Ti3Cu2O (P4132)

The starting structure is a calculated one from the Alexandria database (agm005894093).

Structure relaxed by r2SCAN in our DFT code. Also run on that structure: the hybrid HSE06 (our DFT code). Relaxed separately: PBEsol (our DFT code) and the machine-learned potential PET-OMat-S.

Computing times, on virtual CPUs of a shared AMD EPYC server
Method | k-points | One run
r2SCAN (our DFT code) | 5×5×5 | 93 s on 1 CPU
r2SCAN (VASP) | 5×5×5 | not given
PBEsol (our DFT code) | 5×5×5 | 51 s on 1 CPU
TM (VASP) | 5×5×5 | not given
r2SCAN+rVV10 (our DFT code) | 5×5×5 | 1.7 min on 4 CPUs
HSE06 (our DFT code) | 5×5×5 | 3.7 min on 12 CPUs
PET-OMat-S | n/a | under 1 s on 1 CPU
PBEsol+DMFT (w2dynamics) | 6×6×6 | not given
One run is the wall time to compute the 24-atom cell from scratch, at fixed geometry with those k-points, plus any analysis of its bands, orbitals and charges, which differs between methods. DMFT's k-points and times are for primitive cells, which can have fewer atoms, and one run covers its bands and all the iterations of its loop.

HSE06 tends to make a metal's bands too wide and its moments too large, so a GGA is often nearer to measurement. The density of states is a broadened average over interpolated bands, and can be 20% or more from the value at the Fermi level itself.

data_Ti3Cu2O
_symmetry_space_group_name_H-M 'P4132'
_symmetry_Int_Tables_number 213
_cell_length_a 6.69
_cell_length_b 6.69
_cell_length_c 6.69
_cell_angle_alpha 90
_cell_angle_beta 90
_cell_angle_gamma 90
loop_
_atom_site_label
_atom_site_fract_x
_atom_site_fract_y
_atom_site_fract_z
O1 0.375 0.375 0.375
Ti1 0.125 0.2067 0.4567
Cu1 0.0703 0.0703 0.0703

At 0 K, PBEsol finds no imaginary vibration at the zone centre.

Property | Method and value
Formation energy (eV/atom) | r2SCAN gives −1.031, PBEsol gives −1.031
Bulk modulus (GPa) | PBEsol gives 177, PET-OMat-S gives 158
Density of states within 0.4 eV of E_F (states/eV per atom) | r2SCAN gives 0.91, PBEsol gives 0.92, HSE06 gives 0.70
Shear modulus (GPa) | PBEsol gives 91, PET-OMat-S gives 84